Relaxed structures: W3Mo3B2P2

Biaxial strain was applied to W3Mo3B2P2 in the (001) plane. Positive strain is tensile. Indices refer to the conventional cell of the ordered crystal (Amm2). The atoms and the rest of the lattice relaxed, so that the only stress is the imposed one.

W3Mo3B2P2 (Amm2), -2% biaxial strain in the (001) plane, relaxed in PBEsol (VASP):
{"group": "Amm2", "cell": {"a": 3.01, "b": 9.565, "c": 8.592}, "sites": [["B", "2a", 0, 0, 0.122], ["B", "2a", 0, 0, 0.8773], ["Mo", "2b", 0.5, 0, 0.6765], ["Mo", "4e", 0.5, 0.139, 0.9994], ["P", "4d", 0, 0.1412, 0.5014], ["W", "2b", 0.5, 0, 0.3219], ["W", "4d", 0, 0.2482, 0.2503]]}

W3Mo3B2P2 (Amm2), -1% biaxial strain in the (001) plane, relaxed in PBEsol (VASP):
{"group": "Amm2", "cell": {"a": 3.04, "b": 9.663, "c": 8.508}, "sites": [["B", "2a", 0, 0, 0.1182], ["B", "2a", 0, 0, 0.8812], ["Mo", "2b", 0.5, 0, 0.678], ["Mo", "4e", 0.5, 0.1392, 0.9993], ["P", "4d", 0, 0.1397, 0.5015], ["W", "2b", 0.5, 0, 0.3203], ["W", "4d", 0, 0.248, 0.2503]]}

W3Mo3B2P2 (Amm2), +1% biaxial strain in the (001) plane, relaxed in PBEsol (VASP):
{"group": "Amm2", "cell": {"a": 3.102, "b": 9.858, "c": 8.374}, "sites": [["B", "2a", 0, 0, 0.1147], ["B", "2a", 0, 0, 0.885], ["Mo", "2b", 0.5, 0, 0.6794], ["Mo", "4e", 0.5, 0.1385, 0.9991], ["P", "4d", 0, 0.1376, 0.5017], ["W", "2b", 0.5, 0, 0.319], ["W", "4d", 0, 0.2475, 0.2502]]}

W3Mo3B2P2 (Amm2), +2% biaxial strain in the (001) plane, relaxed in PBEsol (VASP):
{"group": "Amm2", "cell": {"a": 3.133, "b": 9.955, "c": 8.316}, "sites": [["B", "2a", 0, 0, 0.1136], ["B", "2a", 0, 0, 0.886], ["Mo", "2b", 0.5, 0, 0.6797], ["Mo", "4e", 0.5, 0.1379, 0.999], ["P", "4d", 0, 0.1366, 0.5019], ["W", "2b", 0.5, 0, 0.3187], ["W", "4d", 0, 0.247, 0.2501]]}

W3Mo3B2P2 (Amm2), +2% biaxial strain in the (001) plane, other dimensions held, relaxed in PBEsol (VASP):
{"group": "Amm2", "cell": {"a": 3.133, "b": 9.955, "c": 8.438}, "sites": [["B", "2a", 0, 0, 0.1146], ["B", "2a", 0, 0, 0.8853], ["Mo", "2b", 0.5, 0, 0.6793], ["Mo", "4e", 0.5, 0.1375, 0.9988], ["P", "4d", 0, 0.1381, 0.5021], ["W", "2b", 0.5, 0, 0.3189], ["W", "4d", 0, 0.2465, 0.2501]]}
